Relaxed structures: Ti2Cu3Al

One point defect at a time was put into Ti2Cu3Al: Al vacancy; Ti vacancy; Al-on-Ti antisite. The perfect cell has 36 atoms. Its lattice was held, and the atoms relaxed.

Ti2Cu3Al (P63/mmc), spin-polarized, relaxed in r2SCAN+D3(BJ)-ATM:
{"group": "P6_3/mmc", "cell": {"a": 4.925, "c": 7.847}, "sites": [["Al", "2a", 0, 0, 0], ["Cu", "6h", 0.1711, 0.3421, 0.25], ["Ti", "4f", "1/3", "2/3", 0.5634]]}

A neutral Al vacancy in Ti2Cu3Al (P63/mmc), 36-atom cell, spin-polarized, relaxed in r2SCAN:
{"group": "P-31m", "cell": {"a": 8.564, "c": 7.882}, "sites": [["Al", "1b", 0, 0, 0.5], ["Al", "2c", "1/3", "2/3", 0], ["Al", "2d", "1/3", "2/3", 0.5], ["Cu", "6k", 0, 0.1663, 0.7588], ["Cu", "12l", 0.1625, 0.4932, 0.7507], ["Ti", "6k", 0, 0.3335, 0.4362], ["Ti", "6k", 0, 0.3346, 0.0636]]}

A neutral Al vacancy in Ti2Cu3Al (P63/mmc), 36-atom cell, spin-polarized, relaxed in PBEsol:
{"group": "P-31m", "cell": {"a": 8.521, "c": 7.814}, "sites": [["Al", "1b", 0, 0, 0.5], ["Al", "2c", "1/3", "2/3", 0], ["Al", "2d", "1/3", "2/3", 0.5], ["Cu", "6k", 0, 0.166, 0.7621], ["Cu", "12l", 0.1621, 0.4921, 0.7507], ["Ti", "6k", 0, 0.3336, 0.4392], ["Ti", "6k", 0, 0.3366, 0.0635]]}

A neutral Al vacancy in Ti2Cu3Al (P63/mmc), 36-atom cell, spin-polarized, relaxed in r2SCAN+D3(BJ)-ATM:
{"group": "P-31m", "cell": {"a": 8.53, "c": 7.847}, "sites": [["Al", "1b", 0, 0, 0.5], ["Al", "2c", "1/3", "2/3", 0], ["Al", "2d", "1/3", "2/3", 0.5], ["Cu", "6k", 0, 0.1662, 0.7594], ["Cu", "12l", 0.1624, 0.4932, 0.7506], ["Ti", "6k", 0, 0.3334, 0.4364], ["Ti", "6k", 0, 0.3344, 0.0636]]}

A neutral Ti vacancy in Ti2Cu3Al (P63/mmc), 36-atom cell, spin-polarized, relaxed in r2SCAN:
{"group": "P31m", "cell": {"a": 8.564, "c": 7.882}, "sites": [["Al", "3c", 0, 0.6655, 0.0008], ["Al", "3c", 0, 0.6656, 0.5], ["Cu", "3c", 0, 0.4945, 0.2495], ["Cu", "3c", 0, 0.8379, 0.7469], ["Cu", "6d", 0.164, 0.336, 0.251], ["Cu", "6d", 0.1711, 0.6676, 0.751], ["Ti", "1a", 0, 0, 0.4261], ["Ti", "2b", "1/3", "2/3", 0.0597], ["Ti", "2b", "1/3", "2/3", 0.4386], ["Ti", "3c", 0, 0.328, 0.9391], ["Ti", "3c", 0, 0.3325, 0.5645]]}

A neutral Ti vacancy in Ti2Cu3Al (P63/mmc), 36-atom cell, spin-polarized, relaxed in PBEsol:
{"group": "P31m", "cell": {"a": 8.521, "c": 7.814}, "sites": [["Al", "3c", 0, 0.665, 0.0008], ["Al", "3c", 0, 0.6654, 0.5001], ["Cu", "3c", 0, 0.4941, 0.2495], ["Cu", "3c", 0, 0.8384, 0.7465], ["Cu", "6d", 0.164, 0.3364, 0.2514], ["Cu", "6d", 0.1716, 0.6678, 0.751], ["Ti", "1a", 0, 0, 0.4235], ["Ti", "2b", "1/3", "2/3", 0.0581], ["Ti", "2b", "1/3", "2/3", 0.4397], ["Ti", "3c", 0, 0.3268, 0.9407], ["Ti", "3c", 0, 0.3322, 0.5636]]}

A neutral Ti vacancy in Ti2Cu3Al (P63/mmc), 36-atom cell, spin-polarized, relaxed in r2SCAN+D3(BJ)-ATM:
{"group": "P31m", "cell": {"a": 8.53, "c": 7.847}, "sites": [["Al", "3c", 0, 0.6656, 0.5001], ["Al", "3c", 0, 0.6657, 0.0008], ["Cu", "3c", 0, 0.4945, 0.2496], ["Cu", "3c", 0, 0.838, 0.7472], ["Cu", "6d", 0.1639, 0.3357, 0.2509], ["Cu", "6d", 0.1712, 0.6676, 0.751], ["Ti", "1a", 0, 0, 0.425], ["Ti", "2b", "1/3", "2/3", 0.0599], ["Ti", "2b", "1/3", "2/3", 0.4385], ["Ti", "3c", 0, 0.3278, 0.9392], ["Ti", "3c", 0, 0.3323, 0.5644]]}

A neutral Al-on-Ti antisite in Ti2Cu3Al (P63/mmc), 36-atom cell, spin-polarized, relaxed in r2SCAN:
{"group": "P31m", "cell": {"a": 8.564, "c": 7.882}, "sites": [["Al", "1a", 0, 0, 0.0665], ["Al", "3c", 0, 0.6646, 0.9997], ["Al", "3c", 0, 0.6674, 0.5005], ["Cu", "3c", 0, 0.496, 0.2488], ["Cu", "3c", 0, 0.8381, 0.7531], ["Cu", "6d", 0.1608, 0.3313, 0.2493], ["Cu", "6d", 0.1714, 0.6676, 0.7499], ["Ti", "1a", 0, 0, 0.4449], ["Ti", "2b", "1/3", "2/3", 0.0614], ["Ti", "2b", "1/3", "2/3", 0.4344], ["Ti", "3c", 0, 0.334, 0.5648], ["Ti", "3c", 0, 0.335, 0.9338]]}

A neutral Al-on-Ti antisite in Ti2Cu3Al (P63/mmc), 36-atom cell, spin-polarized, relaxed in PBEsol:
{"group": "P31m", "cell": {"a": 8.521, "c": 7.814}, "sites": [["Al", "1a", 0, 0, 0.0667], ["Al", "3c", 0, 0.6628, 0.9998], ["Al", "3c", 0, 0.6673, 0.5006], ["Cu", "3c", 0, 0.4953, 0.2496], ["Cu", "3c", 0, 0.8384, 0.7527], ["Cu", "6d", 0.1611, 0.3322, 0.2494], ["Cu", "6d", 0.172, 0.6679, 0.7498], ["Ti", "1a", 0, 0, 0.4442], ["Ti", "2b", "1/3", "2/3", 0.0608], ["Ti", "2b", "1/3", "2/3", 0.4361], ["Ti", "3c", 0, 0.3335, 0.9339], ["Ti", "3c", 0, 0.3342, 0.5634]]}

A neutral Al-on-Ti antisite in Ti2Cu3Al (P63/mmc), 36-atom cell, spin-polarized, relaxed in r2SCAN+D3(BJ)-ATM:
{"group": "P31m", "cell": {"a": 8.53, "c": 7.847}, "sites": [["Al", "1a", 0, 0, 0.0661], ["Al", "3c", 0, 0.6647, 0.9998], ["Al", "3c", 0, 0.6674, 0.5006], ["Cu", "3c", 0, 0.4959, 0.2489], ["Cu", "3c", 0, 0.8381, 0.7531], ["Cu", "6d", 0.1607, 0.3312, 0.2492], ["Cu", "6d", 0.1714, 0.6676, 0.75], ["Ti", "1a", 0, 0, 0.4444], ["Ti", "2b", "1/3", "2/3", 0.0619], ["Ti", "2b", "1/3", "2/3", 0.4343], ["Ti", "3c", 0, 0.334, 0.5647], ["Ti", "3c", 0, 0.3351, 0.9337]]}
